Relaxed structures: Pb3CdSn2S6

One point defect at a time was put into Pb3CdSn2S6: S vacancy (next to 4 Pb and 2 Sn); Sn-on-Pb antisite (site 1 of 2). The perfect cell has 36 atoms. Its lattice was held, and the atoms relaxed.

A neutral S vacancy (next to 4 Pb and 2 Sn) in Pb3CdSn2S6 (P-1), 36-atom cell, relaxed in PBEsol:
35
Lattice="-1.9035 4.0994 7.9694 -6.9998 2.0493 -7.9367 -8.9033 -6.1487 0.0323" pbc="T T T"
Pb -10.241 0.011 -6.586
S -7.395 0.021 -5.859
Sn -13.657 -2.035 -5.257
S -10.521 -2.048 -4.533
Cd -7.921 2.075 -3.964
S -14.263 -0.154 -3.361
S -5.41 2.012 -3.287
Sn -11.129 -4.095 -2.677
Sn -11.125 -0.001 -2.686
S -8.483 -0.028 -2.079
S -8.504 4.115 -2.053
Pb -5.625 0 -1.302
Pb -14.564 -1.935 -1.221
S -11.744 -2.029 -0.66
S -2.7 0.015 -0.687
S -11.741 1.998 -0.648
Pb -8.922 -2.02 0.022
Pb -17.672 0.029 0.026
Pb -8.915 2.048 0.023
S -6.125 -2.152 0.785
S -6.128 1.972 0.794
Pb -12.412 0.029 1.266
Pb -3.245 2.058 1.354
S -9.29 -4.103 2.152
S -9.322 -0.01 2.174
Sn -6.68 0.047 2.697
Sn -6.702 4.136 2.753
S -3.467 0.001 3.431
S -12.436 -2.064 3.49
Cd -9.848 -2.02 3.976
Cd -9.856 2.052 3.982
S -7.256 2.175 4.465
Sn -4.128 2.085 5.268
S -10.392 0.008 5.863
Pb -7.546 -0.143 6.73

A neutral Sn-on-Pb antisite (site 1 of 2) in Pb3CdSn2S6 (P-1), 36-atom cell, relaxed in PBEsol:
{"group": "P-1", "cell": {"a": 9.162, "b": 10.779, "c": 10.82, "alpha": 64.91, "beta": 85.37, "gamma": 65.13}, "sites": [["Cd", "1g", 0, 0.5, 0.5], ["Cd", "2i", 0.3345, 0.1661, 0.8334], ["Pb", "2i", 0.1103, 0.0591, 0.6129], ["Pb", "2i", 0.2223, 0.6093, 0.7218], ["Pb", "2i", 0.3327, 0.6671, 0.333], ["Pb", "2i", 0.4433, 0.7257, 0.9461], ["S", "2i", 0.0038, 0.2576, 0.7549], ["S", "2i", 0.1016, 0.3257, 0.3733], ["S", "2i", 0.104, 0.8063, 0.8657], ["S", "2i", 0.2277, 0.8641, 0.4702], ["S", "2i", 0.2318, 0.3413, 0.9597], ["S", "2i", 0.3284, 0.4056, 0.5828], ["S", "2i", 0.333, 0.9292, 0.0836], ["S", "2i", 0.4364, 0.9909, 0.7069], ["S", "2i", 0.439, 0.4686, 0.1971], ["Sn", "1a", 0, 0, 0], ["Sn", "2i", 0.1024, 0.5597, 0.1171], ["Sn", "2i", 0.2293, 0.1087, 0.2152], ["Sn", "2i", 0.4363, 0.2254, 0.4509]]}
